Computed properties of FeCoMnNi (Pmmm)

FeCoMnNi was built from FeCoPtNi (Pmmm; itself made from Ni3Fe by substitution) by replacing Pt by Mn.

Quantum ESPRESSO relaxed the cell in PBEsol, with GBRV 1.5 ultrasoft PBEsol pseudopotentials, cutoffs of 45 Ry for the orbitals and 360 Ry for the density, and Gaussian smearing of 0.1 eV. A copy was also relaxed with the machine-learned potential MACE-MPA-0.

Computing times, on virtual CPUs of a shared server
Method | k-points | One run
PBEsol (Quantum ESPRESSO) | 10×10×10 | 2.5 min on 8 CPUs
MACE-MPA-0 | n/a | under 1 s on 1 CPU
One run is the wall time to compute the 4-atom cell from scratch, at fixed geometry with those k-points, plus any analysis of its bands, orbitals and charges, which differs between methods.

The density of states is a broadened average over interpolated bands, and can be 20% or more from the value at the Fermi level itself. The formation energy's elemental references include antiferromagnetic fcc Mn. The Fermi velocity is from interpolated bands, which at times puts it 10 to 20% too low. Bulk FeCoMnNi was computed with parallel spins. At its relaxed geometry under PBEsol, one antiparallel start ends about 20 meV per magnetic atom lower, so the moment, gap and stability given are not the ground state's.

Formation energy (eV/atom): PBEsol gives 0.061, MACE-MPA-0 gives −0.029
Spin moment per atom (μB): PBEsol gives 1.08
Volume per atom (Å³): PBEsol gives 10.38, MACE-MPA-0 gives 11.52
Bulk modulus (GPa): MACE-MPA-0 gives 150
Density of states at E_F (states/eV per atom): PBEsol gives 1.42
Mean Fermi velocity (10⁵ m/s): PBEsol gives 2.5

It has no band gap in PBEsol, and the states at the Fermi level are mainly Mn d, Fe d and Co d. Local-orbital PBE in the program CP2K has no result, as it didn't converge within the allowed steps.

A sample of this composition has been made, with a cell that fits Fm-3m (quoted by Kitagawa, 2022).

At 0 K, MACE-MPA-0 finds no imaginary vibration in a supercell of 64 atoms. In PBEsol it is unstable against its elements.

The crystal is orthorhombic (Pmmm). Its primitive cell in fractional coordinates:
a, b, c = 3.454, 3.457, 3.476 Å; α, β, γ = 90°, 90°, 90°
Fe 0 0 0
Co 0.5 0.5 0
Ni 0.5 0 0.5
Mn 0 0.5 0.5